Relaxed structures: Mg3Y3PdCu2

Films of Mg3Y3PdCu2 with (10-10) faces were cut to different thicknesses. Each has the bulk's composition, and bare surfaces. Indices refer to the conventional cell of the ordered crystal (P-62m). The in-plane lattice was held at the bulk's, and all atoms relaxed.

Mg3Y3PdCu2 (P-62m), relaxed in PBEsol (VASP):
{"group": "P-62m", "cell": {"a": 7.378, "c": 3.986}, "sites": [["Cu", "2d", "1/3", "2/3", 0.5], ["Mg", "3g", 0, 0.2445, 0.5], ["Pd", "1a", 0, 0, 0], ["Y", "3f", 0, 0.5862, 0]]}

The (10-10) surface of Mg3Y3PdCu2 (P-62m), 6.4 Å film, relaxed in r2SCAN (VASP):
9
Lattice="7.4505 0 0 0 4.0258 0 0 0 18.2881" pbc="T T F"
Y 2.063 0 6.679
Cu 0.033 2.013 7.202
Mg 4.744 2.013 7.531
Pd 3.623 0 9.144
Y 6.831 0 9.144
Mg 1.941 2.013 9.144
Mg 4.744 2.013 10.757
Cu 0.033 2.013 11.086
Y 2.063 0 11.609

The (10-10) surface of Mg3Y3PdCu2 (P-62m), 6.4 Å film, relaxed in PBEsol (VASP):
9
Lattice="7.378 0 0 0 3.9861 0 0 0 18.2881" pbc="T T F"
Y 2.029 0 6.701
Cu 0.033 1.993 7.216
Mg 4.704 1.993 7.514
Pd 3.602 0 9.144
Y 6.772 0 9.144
Mg 1.917 1.993 9.144
Mg 4.704 1.993 10.774
Cu 0.033 1.993 11.072
Y 2.029 0 11.587

The (10-10) surface of Mg3Y3PdCu2 (P-62m), 12.8 Å film, relaxed in r2SCAN (VASP):
18
Lattice="7.4505 0 0 0 4.0258 0 0 0 24.6776" pbc="T T F"
Y 2.015 0 6.645
Cu 0.043 2.013 7.231
Mg 4.766 2.013 7.42
Pd 3.68 0 8.966
Y 6.838 0 9.193
Mg 1.937 2.013 9.186
Mg 4.626 2.013 10.617
Cu 7.443 2.013 11.323
Y 2.18 0 11.781
Y 5.905 0 12.897
Cu 3.718 2.013 13.355
Mg 0.901 2.013 14.061
Y 3.113 0 15.485
Mg 5.662 2.013 15.491
Pd 7.405 0 15.711
Mg 1.041 2.013 17.258
Cu 3.768 2.013 17.447
Y 5.74 0 18.033

The (10-10) surface of Mg3Y3PdCu2 (P-62m), 12.8 Å film, relaxed in PBEsol (VASP):
18
Lattice="7.378 0 0 0 3.9861 0 0 0 24.6776" pbc="T T F"
Y 1.98 0 6.704
Cu 0.044 1.993 7.272
Mg 4.725 1.993 7.417
Pd 3.66 0 8.986
Y 6.767 0 9.213
Mg 1.909 1.993 9.229
Mg 4.584 1.993 10.643
Cu 7.371 1.993 11.326
Y 2.161 0 11.797
Y 5.85 0 12.881
Cu 3.682 1.993 13.352
Mg 0.895 1.993 14.035
Mg 5.598 1.993 15.449
Y 3.078 0 15.465
Pd 7.349 0 15.692
Mg 1.036 1.993 17.26
Cu 3.733 1.993 17.406
Y 5.669 0 17.974

The (10-10) surface of Mg3Y3PdCu2 (P-62m), 19.2 Å film, relaxed in r2SCAN (VASP):
27
Lattice="7.4505 0 0 0 4.0258 0 0 0 31.067" pbc="T T F"
Y 2.023 0 6.646
Cu 0.054 2.013 7.236
Mg 4.772 2.013 7.4
Pd 3.693 0 8.954
Y 6.827 0 9.173
Mg 1.942 2.013 9.188
Mg 4.623 2.013 10.614
Cu 7.432 2.013 11.288
Y 2.184 0 11.789
Y 5.895 0 12.892
Cu 3.722 2.013 13.369
Mg 0.904 2.013 13.987
Y 3.099 0 15.533
Pd 7.427 0 15.533
Mg 5.636 2.013 15.533
Mg 0.904 2.013 17.08
Cu 3.722 2.013 17.698
Y 5.895 0 18.175
Y 2.184 0 19.278
Cu 7.432 2.013 19.779
Mg 4.623 2.013 20.453
Y 6.827 0 21.894
Mg 1.942 2.013 21.878
Pd 3.693 0 22.113
Mg 4.772 2.013 23.667
Cu 0.054 2.013 23.831
Y 2.023 0 24.421

The (10-10) surface of Mg3Y3PdCu2 (P-62m), 19.2 Å film, relaxed in PBEsol (VASP):
27
Lattice="7.378 0 0 0 3.9861 0 0 0 31.067" pbc="T T F"
Y 1.993 0 6.722
Cu 0.063 1.993 7.294
Mg 4.739 1.993 7.415
Pd 3.683 0 8.983
Y 6.762 0 9.216
Mg 1.921 1.993 9.249
Mg 4.582 1.993 10.658
Cu 7.359 1.993 11.318
Y 2.161 0 11.827
Y 5.834 0 12.907
Cu 3.68 1.993 13.394
Mg 0.89 1.993 13.987
Y 3.052 0 15.533
Pd 7.348 0 15.533
Mg 5.557 1.993 15.533
Mg 0.89 1.993 17.08
Cu 3.68 1.993 17.673
Y 5.834 0 18.16
Y 2.161 0 19.24
Cu 7.359 1.993 19.749
Mg 4.582 1.993 20.409
Mg 1.921 1.993 21.818
Y 6.762 0 21.851
Pd 3.683 0 22.084
Mg 4.739 1.993 23.652
Cu 0.063 1.993 23.773
Y 1.993 0 24.345
